Relaxed structures: Fe4CoPt5

Films of Fe4CoPt5 with (110) faces were cut to different thicknesses. Each has the bulk's composition, and bare surfaces. The in-plane lattice was held at the bulk's, and all atoms relaxed.

The (110) surface of Fe4CoPt5 (P4/mmm), 3.8 Å film, spin-polarized, relaxed in PBEsol:
20
Lattice="18.6247 0 0 0 3.7838 0 0 0 14.8919" pbc="T T F"
Pt 1.941 0 6.526
Pt 5.621 0 6.505
Pt 9.312 0 6.509
Pt 13.003 0 6.505
Pt 16.683 0 6.526
Fe 3.767 1.892 6.59
Fe 7.466 1.892 6.586
Fe 11.158 1.892 6.586
Fe 14.858 1.892 6.59
Co 0 1.892 6.765
Co 0 0 8.127
Fe 3.767 0 8.302
Fe 7.466 0 8.306
Fe 11.158 0 8.306
Fe 14.858 0 8.302
Pt 1.941 1.892 8.366
Pt 5.621 1.892 8.387
Pt 9.312 1.892 8.383
Pt 13.003 1.892 8.387
Pt 16.683 1.892 8.366

The (110) surface of Fe4CoPt5 (P4/mmm), 5.7 Å film, spin-polarized, relaxed in PBEsol:
30
Lattice="18.6247 0 0 0 3.7838 0 0 0 16.7838" pbc="T T F"
Pt 1.852 0 6.541
Pt 5.585 0 6.517
Pt 9.312 0 6.519
Pt 13.04 0 6.517
Pt 16.773 0 6.541
Fe 3.701 1.892 6.549
Fe 14.923 1.892 6.549
Co 0 1.892 6.595
Fe 7.446 1.892 6.562
Fe 11.179 1.892 6.562
Co 0 0 8.392
Fe 3.719 0 8.392
Fe 7.444 0 8.392
Fe 11.181 0 8.392
Fe 14.906 0 8.392
Pt 1.84 1.892 8.392
Pt 5.571 1.892 8.392
Pt 9.312 1.892 8.392
Pt 13.054 1.892 8.392
Pt 16.785 1.892 8.392
Pt 1.852 0 10.243
Pt 16.773 0 10.243
Co 0 1.892 10.188
Fe 3.701 1.892 10.235
Fe 7.446 1.892 10.222
Fe 11.179 1.892 10.222
Fe 14.923 1.892 10.235
Pt 5.585 0 10.267
Pt 9.312 0 10.264
Pt 13.04 0 10.267

The (110) surface of Fe4CoPt5 (P4/mmm), 7.6 Å film, spin-polarized, relaxed in PBEsol:
40
Lattice="18.6247 0 0 0 3.7838 0 0 0 18.6756" pbc="T T F"
Pt 1.863 0 6.545
Pt 5.579 0 6.512
Pt 9.312 0 6.516
Pt 13.045 0 6.512
Pt 16.762 0 6.545
Co 0 1.892 6.639
Fe 3.706 1.892 6.577
Fe 7.448 1.892 6.567
Fe 11.177 1.892 6.567
Fe 14.919 1.892 6.577
Co 0 0 8.283
Fe 3.723 0 8.364
Fe 7.448 0 8.353
Fe 11.176 0 8.353
Fe 14.901 0 8.364
Pt 1.846 1.892 8.404
Pt 5.584 1.892 8.39
Pt 9.312 1.892 8.394
Pt 13.04 1.892 8.39
Pt 16.779 1.892 8.404
Pt 1.846 0 10.272
Pt 5.584 0 10.285
Pt 9.312 0 10.282
Pt 13.04 0 10.285
Pt 16.779 0 10.272
Fe 3.723 1.892 10.312
Fe 7.448 1.892 10.322
Fe 11.176 1.892 10.322
Fe 14.901 1.892 10.312
Co 0 1.892 10.393
Co 0 0 12.037
Fe 3.706 0 12.098
Fe 7.448 0 12.109
Fe 11.177 0 12.109
Fe 14.919 0 12.098
Pt 1.863 1.892 12.13
Pt 16.762 1.892 12.13
Pt 5.579 1.892 12.164
Pt 9.312 1.892 12.16
Pt 13.045 1.892 12.164
